Relaxed structures: BaSrPdAg

Films of BaSrPdAg with (110) faces were cut to different thicknesses. Each has the bulk's composition, and bare surfaces. The in-plane lattice was held at the bulk's, and all atoms relaxed.

The (110) surface of BaSrPdAg (F-43m), 8.1 Å film, relaxed in r2SCAN:
12
Lattice="7.783 0 0 0 5.5034 0 0 0 18.4047" pbc="T T F"
Ba 3.964 2.752 6.258
Ag 1.867 0 6.481
Sr 7.772 2.752 6.622
Pd 5.9 0 6.837
Ba 0.011 0 9.202
Sr 3.835 0 9.202
Pd 2.078 2.752 9.202
Ag 5.658 2.752 9.202
Pd 5.9 0 11.567
Sr 7.772 2.752 11.782
Ag 1.867 0 11.923
Ba 3.964 2.752 12.146

The (110) surface of BaSrPdAg (F-43m), 8.1 Å film, relaxed in PBEsol:
12
Lattice="7.6448 0 0 0 5.4057 0 0 0 18.4047" pbc="T T F"
Ba 3.891 2.703 6.306
Ag 1.844 0 6.542
Sr 7.633 2.703 6.651
Pd 5.788 0 6.874
Ba 0.015 0 9.202
Sr 3.761 0 9.202
Pd 2.044 2.703 9.202
Ag 5.558 2.703 9.202
Pd 5.788 0 11.531
Sr 7.633 2.703 11.754
Ag 1.844 0 11.863
Ba 3.891 2.703 12.099

The (110) surface of BaSrPdAg (F-43m), 10.8 Å film, relaxed in r2SCAN:
16
Lattice="7.783 0 0 0 5.5034 0 0 0 21.1071" pbc="T T F"
Ba 3.937 2.752 5.989
Sr 7.777 2.752 6.457
Ag 1.831 0 6.606
Pd 5.958 0 6.923
Pd 2.204 2.752 8.6
Ag 5.618 2.752 8.791
Sr 3.828 0 9.074
Ba 7.762 0 9.338
Ba 3.871 2.752 11.769
Sr 7.72 2.752 12.033
Ag 1.726 0 12.316
Pd 6.095 0 12.507
Pd 2.066 2.752 14.184
Ag 5.723 2.752 14.501
Sr 3.885 0 14.65
Ba 0.046 0 15.118

The (110) surface of BaSrPdAg (F-43m), 10.8 Å film, relaxed in PBEsol:
16
Lattice="7.6448 0 0 0 5.4057 0 0 0 21.1071" pbc="T T F"
Ba 3.867 2.703 6.082
Sr 7.638 2.703 6.495
Ag 1.875 0 6.732
Pd 5.782 0 7.004
Pd 2.142 2.703 8.64
Ag 5.521 2.703 8.814
Sr 3.77 0 9.206
Ba 7.629 0 9.332
Ba 3.807 2.703 11.775
Sr 7.593 2.703 11.901
Ag 1.698 0 12.293
Pd 5.964 0 12.467
Pd 1.959 2.703 14.103
Ag 5.697 2.703 14.375
Sr 3.816 0 14.612
Ba 0.044 0 15.025

The (110) surface of BaSrPdAg (F-43m), 13.5 Å film, relaxed in r2SCAN:
20
Lattice="7.783 0 0 0 5.5034 0 0 0 23.8094" pbc="T T F"
Ba 3.967 2.752 6.066
Sr 0.01 2.752 6.459
Ag 1.898 0 6.574
Pd 5.926 0 6.836
Pd 2.152 2.752 8.713
Ag 5.665 2.752 8.922
Sr 3.876 0 9.128
Ba 7.768 0 9.217
Ag 1.917 0 11.905
Pd 5.799 0 11.905
Ba 3.839 2.752 11.905
Sr 7.644 2.752 11.905
Ba 7.768 0 14.592
Sr 3.876 0 14.682
Ag 5.665 2.752 14.888
Pd 2.152 2.752 15.097
Pd 5.926 0 16.973
Ag 1.898 0 17.235
Sr 0.01 2.752 17.351
Ba 3.967 2.752 17.743

The (110) surface of BaSrPdAg (F-43m), 13.5 Å film, relaxed in PBEsol:
20
Lattice="7.6448 0 0 0 5.4057 0 0 0 23.8094" pbc="T T F"
Ba 3.893 2.703 6.151
Sr 0.003 2.703 6.518
Ag 1.877 0 6.693
Pd 5.806 0 6.923
Pd 2.117 2.703 8.738
Ag 5.557 2.703 8.946
Sr 3.807 0 9.197
Ba 7.629 0 9.263
Ag 1.879 0 11.905
Pd 5.708 0 11.905
Ba 3.783 2.703 11.905
Sr 7.523 2.703 11.905
Ba 7.629 0 14.547
Sr 3.807 0 14.612
Ag 5.557 2.703 14.863
Pd 2.117 2.703 15.072
Pd 5.806 0 16.887
Ag 1.877 0 17.116
Sr 0.003 2.703 17.291
Ba 3.893 2.703 17.659

The (110) surface of BaSrPdAg (F-43m), 16.2 Å film, relaxed in r2SCAN:
24
Lattice="7.783 0 0 0 5.5034 0 0 0 26.5118" pbc="T T F"
Ba 3.98 2.752 6.026
Sr 0.028 2.752 6.4
Ag 1.923 0 6.568
Pd 5.937 0 6.839
Pd 2.162 2.752 8.633
Ag 5.696 2.752 8.833
Sr 3.892 0 9.113
Ba 0.008 0 9.208
Ba 3.822 2.752 11.764
Sr 7.69 2.752 11.89
Ag 1.85 0 12.037
Pd 5.819 0 12.069
Pd 1.927 2.752 14.442
Ag 5.741 2.752 14.475
Sr 3.799 0 14.622
Ba 7.714 0 14.748
Ba 3.899 2.752 17.304
Sr 0 2.752 17.399
Ag 1.805 0 17.679
Pd 6.054 0 17.879
Pd 2.045 2.752 19.673
Ag 5.814 2.752 19.944
Sr 3.919 0 20.111
Ba 0.089 0 20.486

The (110) surface of BaSrPdAg (F-43m), 16.2 Å film, relaxed in PBEsol:
24
Lattice="7.6448 0 0 0 5.4057 0 0 0 26.5118" pbc="T T F"
Ba 3.885 2.703 6.143
Sr 0.007 2.703 6.491
Ag 1.889 0 6.727
Pd 5.797 0 6.969
Pd 2.106 2.703 8.701
Ag 5.579 2.703 8.873
Sr 3.808 0 9.225
Ba 7.64 0 9.295
Ba 3.79 2.703 11.786
Sr 7.599 2.703 11.88
Ag 1.855 0 12.091
Pd 5.738 0 12.127
Pd 1.915 2.703 14.385
Ag 5.678 2.703 14.421
Sr 3.776 0 14.632
Ba 7.612 0 14.726
Ba 3.817 2.703 17.217
Sr 7.63 2.703 17.287
Ag 1.756 0 17.638
Pd 5.928 0 17.811
Pd 1.975 2.703 19.543
Ag 5.712 2.703 19.785
Sr 3.829 0 20.021
Ba 0.062 0 20.369
